Magnetic moments of Ca5Fe2Sb6 (Pbam)

The starting structure is that of Ca5Al2Sb6 (Pbam), with Al replaced by Fe.

VASP relaxed the atoms and the lattice in PBE, with PBE PAW potentials (Ca_pv, Fe_pv, Sb), a 520 eV cutoff, Gaussian smearing of 0.1 eV and 2×2×6 k-points along the computed cell's own vectors. The spins are collinear and spin–orbit coupling is left out, so no moment has an orbital part. An atom's moment is the part within a sphere round it, so the atoms' moments needn't add up to the cell's. In a test, such moments on V to Ni lay typically 0.2 to 0.4 μB from measured ordered moments. In a test, a search of spin orders like the one below ended with antiparallel spins for three in four known antiferromagnets, and with parallel ones for seven in eight ferromagnets.

Computing times, on virtual CPUs of a shared Intel Xeon server
Method | k-points | Work | Runs | Total CPU time
PBE (VASP) | 2×2×6 | 1 cell of 26 atoms, relaxed | 5 | 7.8 h
A total includes any relaxation, mostly from another method's geometry, and further runs for band edges, spin states, other properties or references, whose cells and meshes can differ.

The PBE formation energy is against the pure elements, each relaxed by the same method, and has no fitted corrections. In a test on known compounds, such values lay typically 0.05 eV per atom from measured enthalpies, and over 0.18 in one case of ten. It doesn't show whether the crystal is stable against other compounds.

The crystal is orthorhombic (Pbam). Its 26-atom cell in extended XYZ format, in Å:
26
Lattice="12.235 0 0 0 14.0164 0 0 0 4.3712" pbc="T T T"
Ca 1.142 10.495 2.186
Ca 4.976 3.487 2.186
Ca 4.038 7.326 2.186
Ca 11.093 3.521 2.186
Ca 6.118 0 2.186
Ca 0 7.008 2.186
Ca 2.079 0.318 2.186
Ca 10.156 13.699 2.186
Ca 8.197 6.69 2.186
Ca 7.259 10.529 2.186
Fe 2.053 2.865 0
Fe 10.182 11.152 0
Fe 8.17 4.144 0
Fe 4.065 9.873 0
Sb 10.283 5.682 0
Sb 1.952 8.335 0
Sb 8.069 12.69 0
Sb 4.166 1.327 0
Sb 4.16 11.363 2.186
Sb 8.075 2.653 2.186
Sb 10.278 9.661 2.186
Sb 1.957 4.355 2.186
Sb 6.256 8.471 0
Sb 5.979 5.545 0
Sb 0.139 12.554 0
Sb 12.096 1.463 0

Spin moments in μB, in the same order of atoms:
PBE: 0.04 0.04 0.03 0.04 0.07 0.07 0.03 0.03 0.03 0.04 2.80 2.80 2.80 2.80 0.03 0.03 0.03 0.03 0.00 0.00 0.00 0.00 −0.01 −0.01 −0.01 −0.01

Property | Method and value
Net spin moment of the 26-atom cell | PBE gives 13.16 μB
Formation energy | PBE gives −0.568 eV/atom
Volume | PBE gives 28.83 Å³ per atom

In PBE the state given has parallel spins, and no gap or one of under 0.1 eV. Its spins started with sizes of 3 μB on Fe. The crystal was first relaxed from a start with parallel spins, and two other patterns of signs were then tried at that geometry. The first state is the one given. The nearest other had antiparallel spins that cancel, and lay 3 meV per atom of Fe above it. So small a difference leaves the true order open. The relaxation kept the symmetry of the atoms and their starting spins. Any distortions of under 0.02 Å were then averaged out.